Tetragonal Sr2Pd4ZnPb3 from first principles

Sr2Pd4ZnPb3 was modelled from Sr2Pd4ZnSi3 (P-4m2) by replacing Si by Pb.

How was it computed?
The geometry is from r2SCAN (our DFT code, 500 eV cutoff) under symmetry constraints. Values from the hybrid HSE06 (our DFT code), PBEsol (our DFT code) and the machine-learned potential SevenNet-0 follow a separate relaxation.

Computing times, on virtual CPUs of a shared AMD EPYC server
Method | k-points | One run
r2SCAN (our DFT code) | 7×7×3 | 73 s on 1 CPU
PBEsol (our DFT code) | 7×7×3 | 44 s on 1 CPU
OFR2 (VASP) | 7×7×3 | not given
LAK (VASP) | 7×7×3 | not given
HSE12s (our DFT code) | 7×7×3 | 61 s on 8 CPUs
HSE06 (our DFT code) | 7×7×3 | 54 s on 8 CPUs
SevenNet-0 | n/a | under 1 s on 1 CPU
One run is the wall time to compute the 10-atom cell from scratch, at fixed geometry with those k-points, plus any analysis of its bands, orbitals and charges, which differs between methods.

A machine-learned potential finds that this structure, once disturbed, distorts and gains at least 11 meV per atom. HSE06 tends to make a metal's bands too wide and its moments too large, so a GGA is often nearer to measurement. The density of states is a broadened average over interpolated bands, and can be 20% or more from the value at the Fermi level itself. The k-mesh alone can make changes of about 3% in the density of states, so its trend here is hardly resolved.

Where are the atoms?
The crystal is tetragonal (P-4m2). Its primitive cell in POSCAR format:
Sr2Pd4ZnPb3
1.0
4.7463 0 0
0 4.7463 0
0 0 10.5845
Pb Zn Sr Pd
3 1 2 4
Direct
0 0 0.5
0 0.5 0.8723
0.5 0 0.1277
0.5 0.5 0.5
0 0.5 0.2477
0.5 0 0.7523
0 0 0
0.5 0.5 0
0 0.5 0.6165
0.5 0 0.3835

What is known of its stability?
At 0 K, r2SCAN finds a vibration that is very soft or unstable.

What does the calculation predict?
Formation energy (eV/atom): r2SCAN gives −0.550, HSE06 gives −0.621, PBEsol gives −0.472, SevenNet-0 gives −0.503
Volume per atom (Å³): r2SCAN gives 23.84, HSE06 gives 24.04, PBEsol gives 23.27, SevenNet-0 gives 24.54
Density of states at E_F (states/eV per atom): r2SCAN gives 0.48, HSE06 gives 0.42, PBEsol gives 0.51
Highest phonon at Γ (cm⁻¹): HSE06 gives 172, PBEsol gives 181, SevenNet-0 gives 145

It has no band gap in r2SCAN. It has none in HSE12s or HSE06 either.